Relaxed structures: SnGe3Si2N8

Shear strain was applied to SnGe3Si2N8 between [001] and [010]. The strain is the decrease of the right angle between them, in hundredths of a radian. Indices refer to the conventional cell of the ordered crystal (Pm). Only the atoms relaxed in the strained cells.

SnGe3Si2N8 (Pm), relaxed in PBE (VASP):
{"group": "Pm", "cell": {"a": 8.052, "b": 3.097, "c": 8.14, "beta": 119.42}, "sites": [["Ge", "1a", 0.8207, 0, 0.5973], ["Ge", "1b", 0.1875, 0.5, 0.4159], ["Ge", "1b", 0.2372, 0.5, 0.8344], ["N", "1a", 0.0468, 0, 0.352], ["N", "1a", 0.3111, 0, 0.9854], ["N", "1a", 0.6461, 0, 0.686], ["N", "1a", 0.6512, 0, 0.3387], ["N", "1b", 0.3315, 0.5, 0.291], ["N", "1b", 0.3432, 0.5, 0.6754], ["N", "1b", 0.7027, 0.5, 0.9941], ["N", "1b", 0.97, 0.5, 0.6776], ["Si", "1a", 0.4031, 0, 0.234], ["Si", "1b", 0.5859, 0.5, 0.754], ["Sn", "1a", 0.7629, 0, 0.164]]}

SnGe3Si2N8 (Pm), +1.5% shear strain between [001] and [010], relaxed in PBE (VASP):
14
Lattice="4.1841 0.0314 -7.014 0.0232 3.097 0 3.9555 0.0297 7.013" pbc="T T T"
N 5.325 1.577 -4.928
N 3.028 0.037 -4.533
Si 3.831 1.581 -4.11
N 4.151 1.572 -2.407
N 6.791 0.054 -2.183
Ge 5.865 1.606 -1.665
Ge 2.654 1.55 -1.315
N 2.701 3.099 -0.329
N 5.645 1.61 0.209
Ge 5.572 0.062 1.257
Sn 2.297 3.085 1.664
N 4.137 0.052 2.446
Si 4.289 3.128 4.185
N 5.025 1.576 4.687

SnGe3Si2N8 (Pm), +3% shear strain between [001] and [010], relaxed in PBE (VASP):
14
Lattice="4.1841 0.0627 -7.014 0.0465 3.097 0 3.9555 0.0593 7.013" pbc="T T T"
N 5.338 1.606 -4.925
N 3.03 0.075 -4.534
Si 3.844 1.613 -4.11
N 4.162 1.595 -2.406
N 6.79 0.108 -2.183
Ge 5.876 1.664 -1.665
Ge 2.664 1.552 -1.315
N 2.72 3.1 -0.328
N 5.658 1.671 0.209
Ge 5.573 0.125 1.257
Sn 2.322 3.074 1.665
N 4.137 0.104 2.445
Si 4.312 3.159 4.185
N 5.036 1.603 4.686

SnGe3Si2N8 (Pm), +4.5% shear strain between [001] and [010], relaxed in PBE (VASP):
14
Lattice="4.1841 0.0941 -7.014 0.0697 3.097 0 3.9555 0.089 7.013" pbc="T T T"
N 5.352 1.634 -4.922
N 3.032 0.112 -4.534
Si 3.857 1.645 -4.109
N 4.172 1.618 -2.405
N 6.79 0.162 -2.183
Ge 5.886 1.723 -1.666
Ge 2.673 1.553 -1.315
N 2.737 3.101 -0.328
N 5.673 1.733 0.209
Ge 5.575 0.187 1.257
Sn 2.348 3.061 1.667
N 4.136 0.158 2.443
Si 4.335 3.19 4.184
N 5.047 1.63 4.683
